Ru2GeHf (P4/mmm)

This crystal was derived from Ru2GeSi (P4/mmm; itself made from CoSi by substitution) by replacing Si by Hf.

The DFT code relaxed the cell in PBEsol, with the DFT code's soft PAW datasets, plane waves to 420 eV, Gaussian smearing of 0.1 eV. A copy was also relaxed with the machine-learned potential MACE-MPA-0.

Computing times, on virtual CPUs of a shared Intel Xeon (Granite Rapids) server
Method | k-points | One run
PBEsol | 12×12×6 | 55 s on 1 CPU
r2SCAN | 12×12×6 | 68 s on 1 CPU
MACE-MPA-0 | n/a | under 1 s on 1 CPU
One run is the wall time to compute the 4-atom cell from scratch, at fixed geometry with those k-points, plus any analysis of its bands, orbitals and charges, which differs between methods.

The plasma energy is the unscreened one, from the bands' slopes on the Fermi surface, which was sampled on a fine grid of its own, and not on the k-mesh. It is not the plasmon's energy, which is shifted by transitions between bands. Among metals that have been measured, Drude fits to optical data mostly come within 10% of such values for simple and noble metals. They are up to about 40% lower for transition metals and their compounds, and lower still for strongly correlated ones. The mean over directions is a root mean square, and can be far from the value in any one direction: here the values in the basal plane and along c differ by a factor of up to 2.0. Spin-orbit coupling can matter with Hf: in tests on metals with 5d elements, it lowered the plasma energy by 5% typically and 17% at most. The resistivity is only the part that phonons cause in a perfect, ordered crystal, by the Boltzmann equation with harmonic phonons and no thermal expansion. In tests, half of 39 compounds measured 1.2 to 2 times PBEsol's, in part from their defects. A third measured more, carbides often several times as much, and a few somewhat less. Spin-orbit coupling is left out, and can matter with Hf: in tests with Ta, W, Re, Ir and Pt, leaving it out put the resistivity 4 to 36% low. The mean over directions is the inverse of the mean conductivity, and is near a polycrystal's value.

Method | Formation energy (eV/atom) | Volume per atom (Å³) | Resistivity from phonons at 300 K (mean over directions), in μΩ cm | Drude plasma energy (mean over directions), in eV
PBEsol | −0.544 | 15.00 | 26.5 | 3.27
MACE-MPA-0 | −0.558 | 15.30 | n/a | n/a

It has no band gap in PBEsol, and the states at the Fermi level are mainly Ru d.

At 0 K, PBEsol finds no imaginary vibration in a supercell of 72 atoms.

data_Ru2GeHf
_symmetry_space_group_name_H-M 'P4/mmm'
_symmetry_Int_Tables_number 123
_cell_length_a 3.147
_cell_length_b 3.147
_cell_length_c 6.06
_cell_angle_alpha 90
_cell_angle_beta 90
_cell_angle_gamma 90
loop_
_atom_site_label
_atom_site_fract_x
_atom_site_fract_y
_atom_site_fract_z
Hf1 0.5 0.5 0
Ge1 0.5 0.5 0.5
Ru1 0 0 0.265